Relaxed structures: WSeTe

In strained WSeTe, one W atom in 8 was replaced by V, Mo or Sn. All runs used one cell of 24 atoms, in which the atoms and the lattice normal to the strained plane relaxed.

WSeTe (P63mc), under -1.5% of biaxial strain in the (0001) plane, relaxed in PBE+D3(BJ):
{"group": "P6_3mc", "cell": {"a": 3.336, "c": 13.319}, "sites": [["Se", "2b", "1/3", "2/3", 0.3803], ["Te", "2b", "1/3", "2/3", 0.1132], ["W", "2b", "1/3", "2/3", 0.7565]]}

V substituting for W in WSeTe (P63mc), under -1.5% of biaxial strain in the (0001) plane, 1 in 8, spin-polarized, relaxed in PBE+D3(BJ):
{"group": "P3m1", "cell": {"a": 6.673, "c": 13.189}, "sites": [["Se", "1a", 0, 0, 0.38], ["Se", "1b", "1/3", "2/3", 0.884], ["Se", "3d", 0.3265, 0.1633, 0.8795], ["Se", "3d", 0.5, 0, 0.38], ["Te", "1a", 0, 0, 0.1103], ["Te", "1b", "1/3", "2/3", 0.6136], ["Te", "3d", 0.329, 0.1645, 0.6162], ["Te", "3d", 0.5002, 0.0005, 0.1102], ["V", "1a", 0, 0, 0.7584], ["W", "1b", "1/3", "2/3", 0.2547], ["W", "3d", 0.0023, 0.5011, 0.759], ["W", "3d", 0.3332, 0.1666, 0.2548]]}

Mo substituting for W in WSeTe (P63mc), under -1.5% of biaxial strain in the (0001) plane, 1 in 8, relaxed in PBE+D3(BJ):
{"group": "P3m1", "cell": {"a": 6.673, "c": 13.312}, "sites": [["Mo", "1a", 0, 0, 0.7561], ["Se", "1a", 0, 0, 0.3802], ["Se", "1b", "1/3", "2/3", 0.8801], ["Se", "3d", 0.3328, 0.1664, 0.8802], ["Se", "3d", 0.5, 0, 0.3802], ["Te", "1a", 0, 0, 0.1131], ["Te", "1b", "1/3", "2/3", 0.6139], ["Te", "3d", 0.3325, 0.1663, 0.6134], ["Te", "3d", 0.5, 0, 0.113], ["W", "1b", "1/3", "2/3", 0.2564], ["W", "3d", 0.3333, 0.1667, 0.2564], ["W", "3d", 0.5006, 0.0012, 0.7568]]}

Sn substituting for W in WSeTe (P63mc), under -1.5% of biaxial strain in the (0001) plane, 1 in 8, relaxed in PBE+D3(BJ):
24
Lattice="3.3364 -5.7788 -0.0105 3.3364 5.7788 0.0077 -0.0057 0.0213 13.5505" pbc="T T T"
Te 1.654 -0.974 1.545
Te 4.989 -0.98 1.537
Te 3.308 -3.867 1.553
Te 3.333 1.914 1.56
W 3.325 -1.938 3.456
W 4.988 0.932 3.464
W 1.654 0.951 3.457
W 3.319 3.841 3.464
Se 3.313 -3.873 5.094
Se 1.655 -0.977 5.102
Se 4.992 -0.989 5.119
Se 3.329 1.91 5.107
Te 1.651 1.22 8.078
Te 3.338 -1.985 8.252
Te 4.982 0.933 8.343
Te 3.415 3.86 8.316
W 3.348 -3.908 10.229
W 4.989 -0.993 10.214
W 3.281 1.892 10.236
Sn 1.671 -0.65 10.483
Se 4.979 0.924 11.837
Se 3.383 -2.028 11.938
Se 3.252 3.773 11.948
Se 1.647 1.267 12.187
